Relaxed structures: SnSi2

In SnSi2, one Sn atom in 12 (site 1 of 4) was replaced by Sb or Er. All runs used one cell of 36 atoms, in which the atoms and the lattice relaxed.

Sb substituting for Sn (site 1 of 4) in SnSi2 (P3m1), 1 in 12, relaxed in r2SCAN (VASP):
{"group": "P31m", "cell": {"a": 7.103, "c": 20.34}, "sites": [["Sb", "1a", 0, 0, 0.1436], ["Si", "1a", 0, 0, 0.014], ["Si", "1a", 0, 0, 0.6894], ["Si", "1a", 0, 0, 0.8062], ["Si", "2b", "1/3", "2/3", 0.0148], ["Si", "2b", "1/3", "2/3", 0.6896], ["Si", "2b", "1/3", "2/3", 0.8065], ["Si", "3c", 0, 0.3327, 0.3069], ["Si", "3c", 0, 0.3328, 0.8393], ["Si", "3c", 0, 0.3334, 0.6556], ["Si", "3c", 0, 0.3337, 0.539], ["Si", "3c", 0, 0.3373, 0.1918], ["Sn", "1a", 0, 0, 0.3541], ["Sn", "1a", 0, 0, 0.4931], ["Sn", "2b", "1/3", "2/3", 0.1418], ["Sn", "2b", "1/3", "2/3", 0.3534], ["Sn", "2b", "1/3", "2/3", 0.4926], ["Sn", "3c", 0, 0.3348, 0.9681]]}

Sb substituting for Sn (site 1 of 4) in SnSi2 (P3m1), 1 in 12, relaxed in PBEsol (VASP):
{"group": "P31m", "cell": {"a": 7.086, "c": 20.254}, "sites": [["Sb", "1a", 0, 0, 0.1434], ["Si", "1a", 0, 0, 0.0136], ["Si", "1a", 0, 0, 0.6892], ["Si", "1a", 0, 0, 0.8063], ["Si", "2b", "1/3", "2/3", 0.0143], ["Si", "2b", "1/3", "2/3", 0.6895], ["Si", "2b", "1/3", "2/3", 0.8067], ["Si", "3c", 0, 0.3324, 0.3073], ["Si", "3c", 0, 0.3327, 0.8386], ["Si", "3c", 0, 0.3335, 0.6564], ["Si", "3c", 0, 0.3339, 0.5394], ["Si", "3c", 0, 0.3374, 0.1917], ["Sn", "1a", 0, 0, 0.3547], ["Sn", "1a", 0, 0, 0.4936], ["Sn", "2b", "1/3", "2/3", 0.1414], ["Sn", "2b", "1/3", "2/3", 0.3537], ["Sn", "2b", "1/3", "2/3", 0.4928], ["Sn", "3c", 0, 0.3347, 0.9675]]}
